Relaxed structures from a DFT study of interstitial As in ZnInGaO4 (R3m)

They can include metastable forms and reference structures, such as a clean host or a free molecule. Learned potentials proposed many of the starting structures, and made any amorphous part.

A periodic cell (AsGa9In9O36Zn9, charge -1), relaxed in r2SCAN:
64
Lattice="-4.966 -8.6013 0 4.966 -8.6013 0 -1.6553 -4.7785 8.5883" pbc="T T T"
O 0.004 -15.304 0.545
Zn -0.189 -11.519 0.457
O -3.335 -9.555 0.514
O 1.639 -6.758 0.495
O -1.681 -6.745 0.526
O -1.809 -12.517 0.625
O 3.337 -9.541 0.556
O 0.071 -3.834 0.561
O -0.106 -9.5 0.656
O 2.087 -12.665 0.77
Ga -3.298 -9.565 2.447
Ga 1.618 -6.713 2.448
O -0.023 -5.745 2.409
Ga -0.013 -15.285 2.487
O -1.688 -14.368 2.485
O 0.019 -11.527 2.47
O -3.316 -11.448 2.524
Ga 3.289 -9.549 2.487
O 1.639 -8.62 2.477
Ga -1.678 -6.695 2.487
Ga 0.009 -3.83 2.502
O 0.006 -17.219 2.617
O 1.634 -14.41 2.601
Ga -1.717 -12.471 2.568
Ga 1.76 -12.489 2.584
O 3.379 -11.41 2.621
Ga -0.023 -9.541 2.561
O -1.685 -8.599 2.569
O -3.358 -15.277 4.373
O -0.052 -15.215 4.413
O -4.951 -12.463 4.429
O -3.235 -9.606 4.417
O 3.202 -9.542 4.448
O -1.639 -6.661 4.435
O -1.643 -12.371 4.453
O 1.651 -12.42 4.483
O 0.002 -9.587 4.464
In 0.045 -17.307 5.189
In -1.702 -14.259 5.449
In -3.307 -11.466 5.54
In 3.311 -11.483 5.511
In -1.64 -8.589 5.506
In 1.614 -8.568 5.526
In -0.01 -5.734 5.526
In 1.624 -14.36 5.56
In 0.015 -11.429 5.597
O -4.967 -10.63 6.541
O -3.355 -13.306 6.557
O -0.015 -13.279 6.572
O -1.663 -10.489 6.604
O 1.683 -10.464 6.602
O -3.053 -7.574 6.64
O -0.059 -7.642 6.565
O -1.675 -4.764 6.579
O -2.453 -15.765 6.79
As -0.625 -16.151 7.225
Zn -0.062 -13.495 8.529
Zn -3.331 -13.389 8.491
Zn 3.299 -13.37 8.514
Zn -4.961 -10.506 8.488
Zn -0.009 -7.64 8.501
Zn 1.632 -10.564 8.552
Zn -1.688 -10.528 8.579
Zn -3.205 -7.648 8.582

A periodic cell (AsGa9In9O36Zn9, charge -1, atomic moments summing to 1.4 μB), relaxed in r2SCAN:
64
Lattice="-4.966 -8.6013 0 4.966 -8.6013 0 -1.6553 -4.7785 8.5883" pbc="T T T"
Zn 3.269 -5.769 0.002
Zn -0.142 -11.469 0.232
Zn -1.577 -2.893 0.223
O -0.01 -15.344 0.531
O -3.352 -9.565 0.515
O -1.682 -6.695 0.529
O 1.623 -6.736 0.536
O -1.755 -12.476 0.593
O -0.038 -9.521 0.592
O 3.322 -9.503 0.581
O 0.046 -3.899 0.59
O 1.589 -12.551 0.662
O -1.694 -14.354 2.447
O 3.297 -11.487 2.428
Ga -3.291 -9.586 2.442
Ga -0.017 -15.274 2.458
O 1.653 -14.371 2.544
Ga -1.715 -12.45 2.548
O -3.343 -11.47 2.509
O -0.051 -11.466 2.491
Ga 3.242 -9.565 2.481
Ga -0.034 -9.537 2.544
O -1.683 -8.596 2.465
O 1.615 -8.604 2.505
Ga -1.675 -6.701 2.499
Ga 1.628 -6.71 2.501
O -0.02 -5.768 2.517
Ga -0.002 -3.861 2.545
Ga 1.622 -12.462 2.568
O -0.009 -17.236 2.668
O -3.31 -15.291 4.447
O -0.047 -15.151 4.373
O -3.172 -9.622 4.413
O 3.146 -9.636 4.418
O -1.675 -6.706 4.45
O -5 -12.427 4.451
O -1.684 -12.411 4.464
O 1.641 -12.378 4.464
O -0.024 -9.536 4.475
In -0.013 -17.365 4.995
In -1.693 -14.292 5.534
In 1.641 -14.3 5.482
In -0.026 -11.412 5.542
In -0.015 -5.738 5.517
In -3.324 -11.49 5.567
In 3.28 -11.482 5.597
In -1.656 -8.585 5.584
In 1.614 -8.584 5.576
O -3.352 -13.364 6.596
O -0.013 -13.251 6.57
O -4.981 -10.606 6.555
O -1.686 -10.495 6.612
O 1.638 -10.492 6.629
O -0.018 -7.624 6.598
O -1.673 -4.773 6.564
O -2.104 -16.025 6.828
O -2.883 -7.399 6.834
As -0.012 -16.068 7.049
Zn -3.327 -13.383 8.549
Zn -0.031 -13.422 8.53
Zn -4.983 -10.547 8.498
Zn -0.031 -7.663 8.539
Zn -1.678 -4.807 8.491
Zn -1.668 -10.558 8.563

A periodic cell (AsGa9In9O36Zn9, charge +1), relaxed in r2SCAN:
64
Lattice="-4.966 -8.6013 0 4.966 -8.6013 0 -1.6553 -4.7785 8.5883" pbc="T T T"
Zn 1.3 -8.331 0.198
Zn -1.605 -3.337 0.205
O 3.353 -9.508 0.271
O -3.316 -9.55 0.55
O -1.638 -6.663 0.546
O 0.033 -15.286 0.577
O 1.572 -12.567 0.614
O -1.596 -12.395 0.553
O -0.127 -9.559 0.61
O 1.692 -6.526 0.621
O 0.165 -3.875 0.617
O 3.324 -11.45 2.342
O -0.059 -17.234 2.435
O 1.672 -8.592 2.373
Ga 0 -15.312 2.52
O -1.606 -14.311 2.536
Ga -1.616 -12.4 2.507
Ga 1.63 -12.414 2.515
O -3.253 -11.439 2.529
O 0.02 -11.438 2.52
Ga 3.289 -9.566 2.529
Ga -3.321 -9.545 2.508
O -1.678 -8.585 2.52
Ga -1.614 -6.703 2.491
Ga -0.037 -9.55 2.557
Ga 1.691 -6.631 2.564
O 0.008 -5.734 2.553
Ga 0.079 -3.818 2.554
O 1.69 -14.35 2.698
O -1.685 -18.174 4.443
O -4.959 -12.383 4.438
O 1.674 -12.29 4.438
O -3.286 -15.31 4.466
O -0.016 -15.334 4.482
O -1.617 -12.416 4.46
O -3.321 -9.513 4.451
O 0.026 -9.531 4.472
O -1.535 -6.762 4.461
In 1.817 -14.247 5.157
In -0.018 -17.236 5.525
In -1.67 -14.316 5.53
In -3.288 -11.45 5.506
In 0.055 -5.722 5.547
In -0.002 -11.427 5.57
In 3.34 -11.428 5.573
In -1.631 -8.612 5.572
In 1.65 -8.607 5.577
O -1.517 -4.7 6.546
O -1.687 -16.268 6.573
O -3.315 -13.35 6.584
O -4.949 -10.518 6.58
O -1.658 -10.501 6.592
O 1.665 -10.514 6.626
O 0.015 -7.632 6.615
O -0.356 -13.121 6.818
O -3.274 -8.082 6.837
As 0.773 -14.86 7.331
Zn -1.606 -16.21 8.542
Zn -3.365 -13.364 8.537
Zn -6.53 -13.327 8.483
Zn -4.967 -10.582 8.506
Zn -1.634 -10.503 8.532
Zn -3.251 -19.063 8.582
Zn -4.886 -16.225 8.564

A periodic cell (AsGa9In9O36Zn9, charge +3), relaxed in r2SCAN:
64
Lattice="-4.966 -8.6013 0 4.966 -8.6013 0 -1.6553 -4.7785 8.5883" pbc="T T T"
Zn -1.638 -2.863 -0.001
Zn -3.395 -11.537 0.275
Zn 0.132 -11.542 0.315
Zn -1.639 -8.492 0.278
O -0.003 -15.296 0.524
O -3.323 -9.55 0.543
O 3.314 -9.553 0.524
O -1.631 -12.512 0.582
O 1.742 -12.475 0.577
O 0.087 -9.532 0.583
O 1.699 -6.715 0.556
O -1.616 -6.625 0.565
O -0.035 -3.89 0.565
O -3.298 -11.478 2.441
O -1.64 -8.605 2.441
O 0.028 -17.219 2.463
Ga 0.044 -15.327 2.473
O 1.674 -14.358 2.513
Ga -1.636 -12.438 2.534
O 0.038 -11.489 2.474
O 3.34 -11.473 2.511
Ga 0.022 -9.565 2.536
Ga 3.364 -9.577 2.473
Ga -1.652 -6.683 2.533
Ga 1.692 -6.711 2.463
Ga -0.003 -3.826 2.534
O -1.598 -14.349 2.647
Ga 1.716 -12.459 2.571
Ga -3.309 -9.558 2.553
O 1.696 -8.644 2.646
O 0.009 -5.738 2.611
O -3.296 -15.3 4.403
O -1.511 -18.193 4.462
O 0.101 -15.4 4.462
O -4.887 -12.354 4.479
O 1.688 -12.443 4.486
O -1.67 -12.337 4.466
O -3.266 -9.584 4.463
O -0.083 -9.586 4.468
O -1.675 -6.795 4.479
In -1.535 -14.311 5.164
In 1.695 -8.717 5.166
In -0.058 -5.701 5.226
In 0.075 -17.247 5.542
In 1.682 -14.352 5.586
In 0.04 -11.491 5.579
In 3.337 -11.484 5.587
In -3.28 -11.441 5.571
In -1.667 -8.642 5.57
O -0.036 -13.424 6.531
O 1.676 -10.458 6.531
O -1.583 -4.82 6.549
O -1.866 -16.124 6.554
O -3.27 -13.686 6.591
O -4.922 -10.523 6.623
O -1.626 -10.529 6.618
O -3.28 -7.679 6.623
O 0.288 -7.524 6.594
As -3.253 -15.322 7.42
Zn 0.041 -13.394 8.485
Zn 1.688 -10.541 8.485
Zn -1.65 -4.782 8.531
Zn -4.963 -10.531 8.586
Zn -1.607 -10.54 8.567

A periodic cell (AsGa9In9O36Zn9, charge +5), relaxed in r2SCAN:
64
Lattice="-4.966 -8.6013 0 4.966 -8.6013 0 -1.6553 -4.7785 8.5883" pbc="T T T"
O 1.655 -12.091 0.235
Zn -0.329 -11.642 0.172
O 0.318 -9.74 0.181
O 3.022 -9.721 0.231
Zn 1.636 -8.229 0.178
Zn -1.337 -3.045 0.225
O -0.008 -15.287 0.512
O -3.328 -9.565 0.496
O -1.657 -6.671 0.496
O -1.849 -12.524 0.634
O 1.643 -6.471 0.635
O 0.183 -3.93 0.67
O -1.547 -8.663 2.248
O -0.094 -17.268 2.352
Ga -0.007 -15.286 2.449
O 1.666 -14.22 2.35
O -0.002 -11.462 2.352
O 3.305 -11.462 2.402
Ga -3.294 -9.565 2.444
O 1.65 -8.601 2.353
Ga -1.64 -6.699 2.445
Ga -1.7 -12.426 2.587
Ga 1.647 -12.366 2.608
O -3.303 -11.444 2.628
Ga 0.036 -9.577 2.588
Ga 3.257 -9.576 2.612
Ga 1.635 -6.647 2.588
O -0.017 -5.75 2.632
Ga 0.05 -3.85 2.628
O -1.661 -14.331 2.662
O 0.076 -15.334 4.379
O 0.035 -9.577 4.449
O -3.244 -9.474 4.408
O -1.693 -6.789 4.409
O -1.723 -18.152 4.511
O -3.307 -15.407 4.516
O -4.996 -12.404 4.524
O -1.553 -12.367 4.515
O 1.619 -12.367 4.508
In -1.668 -14.327 5.305
In 0.022 -17.265 5.355
In 1.72 -14.321 5.352
In -3.304 -11.459 5.542
In -1.61 -8.628 5.48
In -0.002 -5.741 5.54
In 0.011 -11.417 5.579
In 1.615 -8.636 5.579
In 3.328 -11.477 5.653
O -3.256 -13.41 6.533
O -4.941 -10.452 6.576
O -1.652 -10.475 6.584
O 1.643 -10.505 6.629
O -0.03 -7.664 6.583
O -1.694 -4.829 6.574
O -1.338 -16.084 6.716
O 0.019 -13.732 6.717
O 1.369 -16.079 6.756
As 0.012 -15.297 7.709
Zn -3.36 -13.351 8.476
Zn -4.962 -10.499 8.528
Zn -1.694 -10.503 8.53
Zn -0.027 -7.619 8.53
Zn -1.666 -4.788 8.526
Zn 1.671 -10.523 8.57

A periodic cell (AsGa9In9O36Zn9, charge +2, atomic moments summing to 0.8 μB), relaxed in r2SCAN:
64
Lattice="-4.966 -8.6013 0 4.966 -8.6013 0 -1.6553 -4.7785 8.5883" pbc="T T T"
Zn 1.287 -8.28 0.203
Zn -1.567 -3.376 0.216
O 3.312 -9.541 0.257
O -3.337 -9.55 0.545
O -1.633 -6.66 0.548
O 0.028 -15.294 0.56
O 1.595 -12.545 0.589
O -1.611 -12.398 0.563
O -0.099 -9.547 0.576
O 1.698 -6.505 0.625
O 0.185 -3.883 0.628
O -0.064 -17.226 2.443
O 3.334 -11.442 2.35
O 1.68 -8.589 2.369
Ga 0.004 -15.307 2.505
Ga -1.62 -12.4 2.519
Ga 1.636 -12.395 2.503
O 0.018 -11.435 2.49
Ga -3.322 -9.547 2.51
Ga -0.028 -9.548 2.544
O -1.673 -8.597 2.496
Ga -1.606 -6.709 2.49
O -1.599 -14.314 2.56
O -3.261 -11.441 2.564
Ga 3.288 -9.562 2.572
Ga 1.692 -6.63 2.572
O 0.01 -5.734 2.564
Ga 0.076 -3.824 2.573
O 1.69 -14.339 2.667
O 1.664 -12.292 4.431
O -1.685 -18.176 4.469
O -3.286 -15.313 4.474
O 0.03 -15.316 4.507
O -4.981 -12.398 4.467
O -1.604 -12.414 4.478
O -3.319 -9.502 4.464
O 0.04 -9.526 4.46
O -1.558 -6.774 4.461
In 1.796 -14.252 5.084
In -0.018 -17.25 5.516
In -1.681 -14.312 5.512
In -3.293 -11.453 5.504
In 0.035 -5.731 5.549
In 0.005 -11.407 5.553
In 3.326 -11.444 5.591
In -1.614 -8.626 5.553
In 1.659 -8.597 5.589
O -1.657 -4.779 6.517
O -1.656 -16.25 6.575
O -3.322 -13.355 6.585
O -4.954 -10.522 6.587
O -1.657 -10.502 6.593
O 1.667 -10.506 6.624
O 0.015 -7.634 6.61
O -0.207 -13.172 6.783
O -3.243 -7.941 6.821
As 0.736 -14.888 7.398
Zn -3.375 -13.367 8.544
Zn -6.555 -13.338 8.484
Zn -4.964 -10.583 8.517
Zn -1.631 -10.5 8.534
Zn -3.25 -19.058 8.576
Zn -4.891 -16.222 8.558
Zn -1.643 -16.225 8.558

A periodic cell (AsGa9In9O36Zn9, charge +4, atomic moments summing to 0.9 μB), relaxed in r2SCAN:
64
Lattice="-4.966 -8.6013 0 4.966 -8.6013 0 -1.6553 -4.7785 8.5883" pbc="T T T"
Zn 0.189 -11.582 0.269
Zn -1.599 -8.386 0.261
Zn 1.499 -3.024 0.261
O -3.221 -9.61 0.398
O 0.007 -15.297 0.512
O -1.635 -12.458 0.509
O 0.037 -9.561 0.507
O 3.319 -9.559 0.512
O 1.774 -12.493 0.606
O 1.693 -6.712 0.552
O -1.619 -6.559 0.595
O -0.094 -3.919 0.596
O 0.081 -17.249 2.367
O -3.298 -11.482 2.406
O -1.636 -8.604 2.404
Ga 0.043 -15.333 2.466
Ga -1.633 -12.433 2.528
O 0.031 -11.485 2.457
Ga -3.27 -9.579 2.536
Ga 0.019 -9.571 2.527
Ga 3.369 -9.572 2.466
Ga 1.691 -6.71 2.478
O 1.665 -14.363 2.558
O -1.604 -14.335 2.589
Ga 1.719 -12.46 2.581
O 3.34 -11.461 2.558
O 1.68 -8.645 2.589
Ga -1.653 -6.671 2.554
Ga -0.014 -3.832 2.555
O 0.019 -5.744 2.658
O -3.27 -15.314 4.441
O -3.262 -9.585 4.436
O -1.518 -18.144 4.456
O 0.056 -15.418 4.456
O -4.867 -12.357 4.494
O -1.684 -12.357 4.469
O 1.679 -12.437 4.495
O -0.071 -9.566 4.469
O -1.663 -6.809 4.494
In -1.54 -14.314 5.23
In 1.696 -8.709 5.23
In -0.049 -5.705 5.24
In 0.09 -17.254 5.528
In 1.676 -14.354 5.571
In 0.033 -11.49 5.574
In 3.338 -11.477 5.571
In -3.277 -11.421 5.555
In -1.68 -8.653 5.555
O -0.032 -13.425 6.535
O 1.678 -10.461 6.534
O -1.582 -4.821 6.537
O -4.923 -10.514 6.61
O -1.63 -10.526 6.611
O -3.287 -7.681 6.611
O -1.921 -16.092 6.707
O -3.282 -13.708 6.685
O 0.301 -7.504 6.684
As -3.314 -15.288 7.523
Zn 0.045 -13.393 8.489
Zn 1.689 -10.547 8.488
Zn -1.644 -4.785 8.511
Zn -4.968 -10.526 8.57
Zn -1.6 -10.544 8.555
Zn -3.301 -7.637 8.571

A periodic cell (AsGa9In9O36Zn9, charge +5), relaxed in r2SCAN:
64
Lattice="-4.966 -8.6013 0 4.966 -8.6013 0 -1.6553 -4.7785 8.5883" pbc="T T T"
Zn -1.658 -2.988 0.049
Zn -0.08 -11.229 0.135
Zn 3.011 -5.804 0.088
O -3.267 -8.077 0.344
As -3.206 -6.268 0.29
O -0.047 -15.008 0.521
O 1.692 -12.933 0.493
O -1.576 -12.488 0.499
O 3.345 -9.626 0.576
O 0.1 -9.435 0.64
O -1.489 -6.475 0.622
O 0.048 -3.826 0.596
O 1.561 -6.827 0.663
O 1.696 -14.59 2.335
O 0.101 -11.501 2.329
O -3.226 -11.285 2.252
O 0.054 -17.235 2.464
O -1.664 -14.348 2.486
Ga 1.678 -12.561 2.505
Ga -1.606 -12.407 2.518
O 3.295 -11.557 2.465
Ga 3.362 -9.634 2.55
O -1.612 -8.634 2.49
Ga 0.072 -3.802 2.546
Ga -0.07 -15.341 2.624
Ga 0.077 -9.578 2.602
Ga 1.673 -6.731 2.623
O 0.068 -5.719 2.64
O 1.747 -8.651 2.716
Ga -1.506 -6.746 2.702
Ga -3.252 -9.482 2.775
O 1.64 -12.556 4.412
O -1.627 -12.394 4.417
O 0.023 -15.304 4.508
O -4.838 -12.35 4.491
O 0.003 -9.626 4.518
O -1.492 -18.251 4.554
O -3.234 -15.294 4.558
O -3.284 -9.606 4.635
O -1.616 -6.743 4.574
In 3.313 -11.604 5.407
In 1.677 -8.627 5.407
In 0.083 -17.169 5.546
In -1.599 -14.318 5.538
In 0.046 -11.521 5.535
In 1.689 -14.395 5.638
In -3.221 -11.511 5.645
In 0.064 -5.725 5.611
In -1.59 -8.618 5.698
O -3.196 -13.408 6.63
O 0.032 -13.391 6.604
O -1.563 -10.558 6.641
O -1.646 -4.786 6.583
O -1.583 -16.401 6.742
O 1.79 -10.506 6.659
O -3.307 -7.696 6.687
O 0.091 -7.636 6.669
O -4.961 -10.739 7.063
Zn -1.637 -18.18 7.63
Zn 0.102 -13.426 8.538
Zn 3.19 -13.364 8.528
Zn -3.074 -13.279 8.565
Zn -1.517 -10.439 8.56
Zn 0.04 -7.835 8.566

A periodic cell (AsGa9In9O36Zn9, charge +4, atomic moments summing to 0.9 μB), relaxed in r2SCAN:
64
Lattice="-4.966 -8.6013 0 4.966 -8.6013 0 -1.6553 -4.7785 8.5883" pbc="T T T"
Zn 0.202 -11.622 0.216
Zn -1.747 -8.283 0.179
Zn 1.321 -3.046 0.172
O -3.266 -9.631 0.433
O -0.061 -15.28 0.486
O -1.719 -12.34 0.456
O -0.153 -9.599 0.452
O 3.23 -9.571 0.485
O 1.633 -6.72 0.482
O 1.765 -12.525 0.606
O -1.744 -6.486 0.557
O -0.253 -3.911 0.559
O -0.013 -17.237 2.33
Ga -0.04 -15.316 2.441
O -3.431 -11.508 2.424
O -0.025 -11.492 2.401
Ga 3.274 -9.569 2.44
O -1.723 -8.533 2.422
Ga 1.609 -6.703 2.427
O -0.019 -5.762 2.435
O -1.711 -14.324 2.516
Ga -1.722 -12.415 2.495
Ga -3.356 -9.575 2.516
Ga -0.081 -9.561 2.493
O 1.578 -8.618 2.51
Ga -1.689 -6.618 2.507
Ga -0.109 -3.886 2.504
O 1.61 -14.371 2.636
Ga 1.655 -12.463 2.577
O 3.286 -11.47 2.639
O -1.66 -18.114 4.401
O -0.07 -15.371 4.402
O -1.743 -12.356 4.424
O -3.343 -9.578 4.426
O -0.139 -9.574 4.421
O 1.59 -12.426 4.501
O -1.511 -6.572 4.517
O 1.46 -6.617 4.47
O -0.063 -4.06 4.516
In -1.682 -14.304 5.281
In 1.577 -8.654 5.286
As -0.205 -5.648 5.423
In -0.043 -17.216 5.491
In 1.55 -14.337 5.489
In -3.349 -11.46 5.543
In 3.225 -11.432 5.485
In -1.712 -8.63 5.543
In -0.068 -11.469 5.577
O -0.102 -13.417 6.527
O -5.034 -10.54 6.511
O 1.603 -10.468 6.526
O -3.35 -7.631 6.511
O -1.586 -4.853 6.504
O -1.787 -16.207 6.594
O -3.356 -13.393 6.646
O -1.722 -10.514 6.594
O -0.032 -7.687 6.657
In -3.383 -15.285 7.621
Zn -0.102 -19.118 8.467
Zn 1.579 -16.218 8.467
Zn -0.081 -13.403 8.48
Zn 3.261 -13.396 8.544
Zn -1.675 -10.547 8.536
Zn 1.6 -10.504 8.478

A periodic cell (AsGa9In9O36Zn9, charge +4, atomic moments summing to 0.9 μB), relaxed in r2SCAN:
64
Lattice="-4.966 -8.6013 0 4.966 -8.6013 0 -1.6553 -4.7785 8.5883" pbc="T T T"
Zn -0.09 -5.697 0.025
Zn 3.307 -5.744 0.009
Zn 1.574 -2.818 0.029
O 0.173 -9.667 0.149
Zn -1.604 -2.903 0.227
Zn -0.177 -11.703 0.319
Zn 1.751 -8.342 0.315
O -3.333 -9.511 0.534
O -1.712 -6.704 0.533
O -0.023 -15.288 0.582
O -1.826 -12.49 0.619
O 1.61 -12.482 0.573
O 3.325 -9.5 0.574
O 1.615 -6.521 0.621
O -0.008 -3.826 0.605
O -1.564 -8.662 2.323
O -0.049 -11.414 2.414
O 1.573 -8.596 2.415
Ga -0.02 -15.288 2.498
O 3.259 -11.445 2.489
Ga -3.293 -9.54 2.486
Ga -1.668 -6.727 2.485
O -0.016 -17.22 2.638
O 1.656 -14.326 2.635
Ga -1.748 -12.388 2.573
Ga 1.621 -12.417 2.564
O -3.364 -11.429 2.551
Ga 3.278 -9.54 2.563
Ga 1.568 -6.639 2.573
O -0.069 -5.718 2.554
Ga -0.032 -3.811 2.579
O -1.713 -14.312 2.684
Ga -0.006 -9.562 2.734
O -0.034 -15.278 4.447
O -5.009 -12.406 4.499
O -1.62 -12.296 4.497
O 1.546 -12.333 4.497
O -3.202 -9.513 4.465
O 3.168 -9.52 4.498
O -1.648 -6.818 4.465
O 1.555 -6.799 4.498
O -0.022 -9.553 4.575
In -0.003 -17.277 5.245
In -1.786 -14.269 5.176
In 1.711 -14.308 5.248
In 3.278 -11.459 5.58
In -3.352 -11.445 5.579
In -0.034 -11.418 5.643
In -1.665 -8.602 5.647
In 1.588 -8.61 5.646
In -0.049 -5.723 5.577
O -3.289 -13.402 6.528
O -5.006 -10.435 6.545
O -1.749 -4.796 6.547
O -1.454 -16.093 6.639
O -0.04 -13.639 6.645
O 1.339 -16.071 6.691
O -1.694 -10.502 6.658
O 1.633 -10.509 6.66
O -0.035 -7.63 6.661
As -0.204 -15.182 7.512
Zn -3.322 -13.38 8.5
Zn -4.984 -10.542 8.498
Zn -1.65 -4.766 8.501

A periodic cell (AsGa9In9O36Zn9, charge +3), relaxed in r2SCAN:
64
Lattice="-4.966 -8.6013 0 4.966 -8.6013 0 -1.6553 -4.7785 8.5883" pbc="T T T"
O -1.607 -6.737 0.221
Zn -1.781 -8.914 0.326
Zn 0.324 -5.401 0.254
O 0.006 -15.219 0.521
O 1.62 -12.412 0.51
O -1.684 -12.377 0.572
O -3.477 -9.598 0.593
O 0.002 -9.614 0.594
O 3.26 -9.497 0.559
O 1.763 -6.63 0.59
O -0.016 -3.613 0.576
O 1.75 -14.353 2.351
O -1.684 -8.538 2.399
O -0.035 -5.7 2.357
O -0.055 -17.143 2.48
Ga 0.035 -15.246 2.478
Ga -1.654 -12.387 2.503
Ga 1.659 -12.424 2.472
O 3.261 -11.407 2.472
Ga -3.403 -9.489 2.545
Ga 3.264 -9.501 2.523
Ga -0.078 -3.742 2.522
O -1.629 -14.295 2.613
O 0.008 -11.457 2.594
Ga 0 -9.55 2.564
O 1.604 -8.542 2.55
Ga -1.633 -6.663 2.646
Ga 1.679 -6.648 2.556
O -3.35 -11.418 2.662
O 0.102 -15.269 4.425
O 1.705 -12.471 4.424
O -0.11 -3.89 4.432
O -1.676 -18.116 4.461
O -3.382 -15.18 4.497
O -1.677 -12.364 4.472
O -0.102 -9.507 4.503
O -3.286 -9.395 4.451
O -1.637 -6.663 4.509
In -3.45 -11.367 5.118
In -1.591 -14.344 5.341
In 0.07 -11.469 5.366
In 3.271 -11.425 5.549
In 1.64 -8.558 5.513
In -0.031 -17.146 5.561
In 1.669 -14.31 5.592
In -1.678 -8.53 5.598
In -0.044 -5.7 5.603
O -1.692 -16.155 6.549
O -0.013 -13.344 6.538
O -4.946 -10.497 6.489
O -3.239 -13.131 6.624
O 1.593 -10.474 6.554
O -3.317 -7.624 6.625
O 0.001 -7.612 6.609
O -1.646 -4.732 6.628
O -1.796 -10.626 6.675
As -2.076 -12.159 7.606
Zn -3.253 -19.054 8.504
Zn -0.019 -19.068 8.469
Zn -1.657 -16.257 8.505
Zn -4.946 -16.212 8.537
Zn 1.575 -16.161 8.581
Zn 0.025 -13.371 8.565
Zn 3.223 -13.302 8.584

A periodic cell (AsGa9In9O36Zn9, charge +3), relaxed in r2SCAN:
64
Lattice="-4.966 -8.6013 0 4.966 -8.6013 0 -1.6553 -4.7785 8.5883" pbc="T T T"
Zn 0.089 -11.677 0.013
Zn 4.74 -8.654 0.04
Zn 1.679 -14.026 0.185
O 0.123 -15.333 0.504
O -0.14 -9.483 0.527
O -3.086 -9.359 0.45
O 1.669 -6.721 0.55
O -1.724 -6.639 0.543
O -1.587 -12.582 0.567
O 3.218 -9.626 0.579
O -0.015 -3.927 0.585
O 1.772 -12.224 0.655
O 0.052 -17.278 2.344
O -3.252 -11.452 2.383
Ga 0.072 -15.34 2.51
O -1.598 -14.418 2.546
O 1.665 -14.283 2.457
Ga -1.612 -12.484 2.521
O 0.012 -11.462 2.475
O 1.644 -8.659 2.479
Ga -1.657 -6.708 2.486
Ga 1.683 -6.742 2.51
Ga 0.053 -3.858 2.539
Ga 1.7 -12.378 2.627
Ga -3.252 -9.561 2.562
Ga -0.009 -9.566 2.624
Ga 3.324 -9.597 2.564
O -1.631 -8.613 2.615
O 0.028 -5.785 2.58
O 3.389 -11.491 2.654
O 0.122 -15.392 4.433
O -1.577 -18.141 4.504
O -3.246 -15.339 4.5
O -4.831 -12.46 4.505
O -1.635 -12.481 4.472
O 1.684 -12.466 4.54
O -3.319 -9.585 4.482
O 0.057 -9.607 4.533
O -1.688 -6.695 4.462
In -1.522 -14.423 5.372
In -0.002 -5.818 5.372
In -3.216 -11.454 5.475
In 3.364 -11.482 5.494
In -1.622 -8.633 5.509
In 0.063 -17.244 5.599
In 1.704 -14.366 5.597
In 0.044 -11.505 5.621
In 1.709 -8.646 5.598
O -1.556 -16.269 6.624
O 0.002 -13.454 6.601
O -1.633 -10.556 6.597
O 1.73 -10.557 6.613
O -3.249 -7.682 6.605
O 0 -7.674 6.6
O -4.887 -10.659 6.722
O -1.472 -4.761 6.683
O -3.321 -13.442 6.799
Zn -4.677 -12.367 7.932
As -3.244 -14.66 8.152
Zn -0.006 -8.046 8.524
Zn -3.189 -7.646 8.534
Zn -0.048 -13.393 8.571
Zn 1.703 -10.652 8.557
Zn -1.684 -10.634 8.554

A periodic cell (AsGa9In9O36Zn9, charge +2, atomic moments summing to 0.7 μB), relaxed in r2SCAN:
64
Lattice="-4.966 -8.6013 0 4.966 -8.6013 0 -1.6553 -4.7785 8.5883" pbc="T T T"
Zn -1.694 -8.58 0.012
Zn -0.233 -5.624 0.046
Zn -1.63 -2.831 0.002
Zn 1.636 -8.799 0.057
As -1.151 -14.074 0.19
O -0.043 -9.623 0.54
O 0.022 -3.781 0.549
O 1.668 -12.373 0.56
O -1.673 -12.235 0.623
O -3.331 -9.543 0.576
O 3.352 -9.527 0.575
O 1.24 -6.897 0.627
O -1.732 -6.677 0.566
O 0.113 -15.418 0.652
O -1.601 -14.291 2.193
O -1.664 -8.563 2.433
O 1.656 -14.321 2.492
Ga 1.716 -12.425 2.481
O -3.331 -11.419 2.529
O 3.344 -11.438 2.489
Ga -3.294 -9.527 2.548
Ga -0.007 -9.49 2.456
Ga 3.351 -9.539 2.548
O 1.69 -8.612 2.53
Ga 1.601 -6.689 2.496
O -0.031 -5.675 2.55
O 0.032 -17.19 2.635
Ga 0.069 -15.313 2.639
Ga -1.708 -12.341 2.553
O 0.013 -11.449 2.643
Ga -1.664 -6.668 2.551
Ga 0.012 -3.782 2.553
O -3.22 -15.2 4.4
O -1.712 -12.487 4.438
O 1.761 -12.484 4.401
O -0.044 -9.405 4.38
O -1.613 -18.138 4.48
O -0.02 -15.188 4.522
O -4.918 -12.38 4.496
O -3.234 -9.549 4.521
O -1.658 -6.676 4.487
In 0.027 -11.431 4.952
In 1.675 -8.535 5.419
In 0.033 -17.176 5.526
In 3.353 -11.446 5.505
In 0.027 -5.7 5.495
In 1.685 -14.298 5.584
In -3.281 -11.436 5.61
In -1.63 -8.557 5.597
In -1.634 -14.286 5.664
O 1.571 -10.514 6.3
O -1.652 -16.228 6.569
O -3.298 -13.348 6.63
O 0.054 -13.193 6.639
O -4.951 -10.474 6.616
O -1.488 -10.531 6.619
O -3.311 -7.604 6.626
O 0.061 -7.601 6.571
O -1.628 -4.731 6.589
Zn 0.284 -11.259 7.52
Zn -1.605 -16.242 8.493
Zn -0.047 -7.566 8.523
Zn -1.629 -4.839 8.517
Zn 0.022 -19.066 8.564
